Relaxed structures: Au3InBi2

In Au3InBi2, one In atom in 6 was replaced by Mg or Zn. All runs used one cell of 36 atoms, in which the atoms and the lattice relaxed.

Au3InBi2 (C2/m), relaxed in PBEsol:
{"group": "C2/m", "cell": {"a": 7.715, "b": 13.546, "c": 5.517, "beta": 90.41}, "sites": [["Au", "2a", 0, 0, 0], ["Au", "2c", 0, 0, 0.5], ["Au", "4g", 0, 0.3454, 0], ["Au", "4h", 0, 0.3468, 0.5], ["Bi", "8j", 0.1636, 0.1704, 0.2487], ["In", "4i", 0.1751, 0.5, 0.2478]]}

Au3InBi2 (C2/m), relaxed in HSE06:
{"group": "C2/m", "cell": {"a": 7.775, "b": 13.636, "c": 5.571, "beta": 90.54}, "sites": [["Au", "2a", 0, 0, 0], ["Au", "2c", 0, 0, 0.5], ["Au", "4g", 0, 0.3439, 0], ["Au", "4h", 0, 0.346, 0.5], ["Bi", "8j", 0.1648, 0.1694, 0.2481], ["In", "4i", 0.1742, 0.5, 0.2461]]}

Au3InBi2 (C2/m), relaxed in HISS:
{"group": "C2/m", "cell": {"a": 7.75, "b": 13.582, "c": 5.566, "beta": 90.55}, "sites": [["Au", "2a", 0, 0, 0], ["Au", "2c", 0, 0, 0.5], ["Au", "4g", 0, 0.3437, 0], ["Au", "4h", 0, 0.3458, 0.5], ["Bi", "8j", 0.1653, 0.1689, 0.2479], ["In", "4i", 0.174, 0.5, 0.2456]]}

Mg substituting for In in Au3InBi2 (C2/m), 1 in 6, relaxed in PBEsol:
36
Lattice="0 -7.6577 5.4825 6.7878 3.8631 5.5297 -6.7878 3.8631 5.5297" pbc="T T T"
Au 0 -0.002 0.001
Au 0 0.011 2.76
In 0 -2.49 4.113
Bi -2.304 1.277 4.167
Bi 2.304 1.277 4.167
Au -2.09 -3.803 5.498
Au 2.09 -3.803 5.498
Au 0 0.049 5.523
Au -2.083 3.83 5.545
Au 2.083 3.83 5.545
In 0 -5.143 6.883
Bi -2.315 -1.207 6.873
Bi 2.315 -1.207 6.873
Mg 0 2.533 6.902
Bi -4.476 2.615 6.904
Bi 4.476 2.615 6.904
Au -2.088 -3.788 8.259
Au 2.088 -3.788 8.259
Au -4.7 0.017 8.27
Au 0 0.023 8.267
Au 4.7 0.017 8.27
Au -2.054 3.865 8.276
Au 2.054 3.865 8.276
Bi -2.293 1.297 9.625
Bi 2.293 1.297 9.625
Bi -4.468 -2.551 9.66
Bi 4.468 -2.551 9.66
In 0 -2.492 9.697
In 0 5.218 9.652
Au 0 0.04 11.026
Au -2.093 3.895 11.035
Au 2.093 3.895 11.035
Bi -2.317 -1.209 12.388
Bi 2.317 -1.209 12.388
In 0 2.557 12.395
Au 0 0.076 13.783

Mg substituting for In in Au3InBi2 (C2/m), 1 in 6, relaxed in HSE06:
36
Lattice="0 -7.7049 5.5375 6.8334 3.8904 5.5902 -6.8334 3.8904 5.5902" pbc="T T T"
Au 0 -0.002 0.001
Au 0 0.016 2.789
In 0 -2.514 4.15
Bi -2.307 1.297 4.215
Bi 2.307 1.297 4.215
Au -2.12 -3.823 5.553
Au 2.12 -3.823 5.553
Au 0 0.06 5.581
Au -2.116 3.848 5.606
Au 2.116 3.848 5.606
Bi -2.317 -1.216 6.94
Bi 2.317 -1.216 6.94
In 0 -5.164 6.954
Bi -4.519 2.625 6.976
Mg 0 2.564 6.97
Bi 4.519 2.625 6.976
Au -2.118 -3.803 8.344
Au 2.118 -3.803 8.344
Au -4.715 0.016 8.358
Au 0 0.029 8.353
Au 4.715 0.016 8.358
Au -2.074 3.889 8.366
Au 2.074 3.889 8.366
Bi -2.288 1.32 9.727
Bi 2.288 1.32 9.727
Bi -4.509 -2.555 9.77
Bi 4.509 -2.555 9.77
In 0 -2.516 9.82
In 0 5.25 9.762
Au 0 0.046 11.145
Au -2.125 3.928 11.154
Au 2.125 3.928 11.154
Bi -2.315 -1.23 12.514
Bi 2.315 -1.23 12.514
In 0 2.585 12.517
Au 0 0.085 13.931

Mg substituting for In in Au3InBi2 (C2/m), 1 in 6, relaxed in HISS:
36
Lattice="0 -7.6884 5.5338 6.7993 3.8831 5.5877 -6.7993 3.8831 5.5877" pbc="T T T"
Au 0 0.02 2.786
In 0 -2.511 4.143
Bi -2.281 1.305 4.221
Bi 2.281 1.305 4.221
Au -2.112 -3.814 5.547
Au 2.112 -3.814 5.547
Au 0 0.049 5.577
Au -2.119 3.849 5.603
Au 2.119 3.849 5.603
In 0 -5.156 6.943
Bi -2.297 -1.222 6.937
Bi 2.297 -1.222 6.937
Bi -4.505 2.617 6.97
Mg 0 2.563 6.967
Bi 4.505 2.617 6.97
Au -2.105 -3.797 8.337
Au 2.105 -3.797 8.337
Au -4.686 0.02 8.353
Au 0 0.014 8.352
Au 4.686 0.02 8.353
Au -2.077 3.889 8.366
Au 2.077 3.889 8.366
Bi -2.263 1.329 9.72
Bi 2.263 1.329 9.72
Bi -4.498 -2.542 9.762
In 0 -2.514 9.826
Bi 4.498 -2.542 9.762
In 0 5.234 9.76
Au 0 0.047 11.141
Au -2.12 3.92 11.151
Au 2.12 3.92 11.151
Au 0 7.76 11.174
Bi -2.292 -1.233 12.509
Bi 2.292 -1.233 12.509
In 0 2.579 12.507
Au 0 0.085 13.924

Zn substituting for In in Au3InBi2 (C2/m), 1 in 6, relaxed in PBEsol:
36
Lattice="0 -7.584 5.4798 6.8029 3.8307 5.5321 -6.8029 3.8307 5.5321" pbc="T T T"
Au 0 -0.004 2.764
In 0 -2.447 4.148
Bi -2.36 1.234 4.112
Bi 2.36 1.234 4.112
Au 0 -7.575 5.492
Au -2.095 -3.775 5.51
Au 2.095 -3.775 5.51
Au 0 0.157 5.52
Au -1.963 3.746 5.54
Au 1.963 3.746 5.54
In 0 -5.084 6.886
Bi -2.314 -1.162 6.874
Bi 2.314 -1.162 6.874
Zn 0 2.5 6.885
Bi -4.442 2.614 6.895
Bi 4.442 2.614 6.895
Au -2.102 -3.743 8.264
Au 2.102 -3.743 8.264
Au -4.715 0.034 8.276
Au 4.715 0.034 8.276
Au 0 0.155 8.251
Au -1.944 3.761 8.26
Au 1.944 3.761 8.26
In 0 -2.396 9.603
Bi -4.449 -2.54 9.671
Bi 4.449 -2.54 9.671
Bi -2.329 1.268 9.678
Bi 2.329 1.268 9.678
In 0 5.19 9.701
Au 0 0.05 11.031
Au -2.1 3.868 11.035
Au 2.1 3.868 11.035
Bi -2.315 -1.22 12.396
Bi 2.315 -1.22 12.396
In 0 2.556 12.422
Au 0 0.082 13.793

Zn substituting for In in Au3InBi2 (C2/m), 1 in 6, relaxed in HSE06:
36
Lattice="0 -7.6428 5.5359 6.8523 3.8635 5.5931 -6.8523 3.8635 5.5931" pbc="T T T"
Au 0 0.005 2.793
In 0 -2.471 4.191
Bi -2.357 1.262 4.171
Bi 2.357 1.262 4.171
Au 0 -7.635 5.544
Au -2.128 -3.797 5.568
Au 2.128 -3.797 5.568
Au 0 0.147 5.583
Au -2.03 3.786 5.604
Au 2.03 3.786 5.604
Bi -2.323 -1.18 6.946
Bi 2.323 -1.18 6.946
In 0 -5.114 6.951
Zn 0 2.545 6.953
Bi -4.499 2.618 6.971
Bi 4.499 2.618 6.971
Au 0 0.137 8.343
Au -2.132 -3.769 8.353
Au 2.132 -3.769 8.353
Au -4.741 0.037 8.364
Au 4.741 0.037 8.364
Au -1.997 3.804 8.353
Au 1.997 3.804 8.353
In 0 -2.44 9.737
Bi -4.505 -2.536 9.768
Bi 4.505 -2.536 9.768
Bi -2.33 1.292 9.777
Bi 2.33 1.292 9.777
In 0 5.221 9.802
Au 0 0.049 11.148
Au -2.131 3.9 11.155
Au 2.131 3.9 11.155
Bi -2.322 -1.233 12.524
Bi 2.322 -1.233 12.524
In 0 2.58 12.546
Au 0 0.082 13.938

Zn substituting for In in Au3InBi2 (C2/m), 1 in 6, relaxed in HISS:
36
Lattice="0 -7.6378 5.5334 6.8078 3.8578 5.5861 -6.8078 3.8578 5.5861" pbc="T T T"
Au 0 0.007 2.791
In 0 -2.468 4.188
Bi -2.333 1.272 4.171
Bi 2.333 1.272 4.171
Au 0 -7.63 5.541
Au -2.119 -3.795 5.562
Au 2.119 -3.795 5.562
Au 0 0.141 5.579
Au -2.034 3.783 5.597
Au 2.034 3.783 5.597
In 0 -5.115 6.944
Bi -2.301 -1.192 6.935
Bi 2.301 -1.192 6.935
Zn 0 2.543 6.935
Bi -4.482 2.601 6.966
Bi 4.482 2.601 6.966
Au -2.116 -3.766 8.345
Au 2.116 -3.766 8.345
Au 0 0.126 8.335
Au -1.986 3.801 8.345
Au 1.986 3.801 8.345
Au -4.71 0.03 8.355
Au 4.71 0.03 8.355
In 0 -2.445 9.744
Bi -4.483 -2.528 9.761
Bi 4.483 -2.528 9.761
Bi -2.304 1.3 9.764
Bi 2.304 1.3 9.764
In 0 5.216 9.796
Au 0 0.043 11.136
Au -2.121 3.892 11.143
Au 2.121 3.892 11.143
Bi -2.298 -1.246 12.511
Bi 2.298 -1.246 12.511
In 0 2.564 12.523
Au 0 0.075 13.925
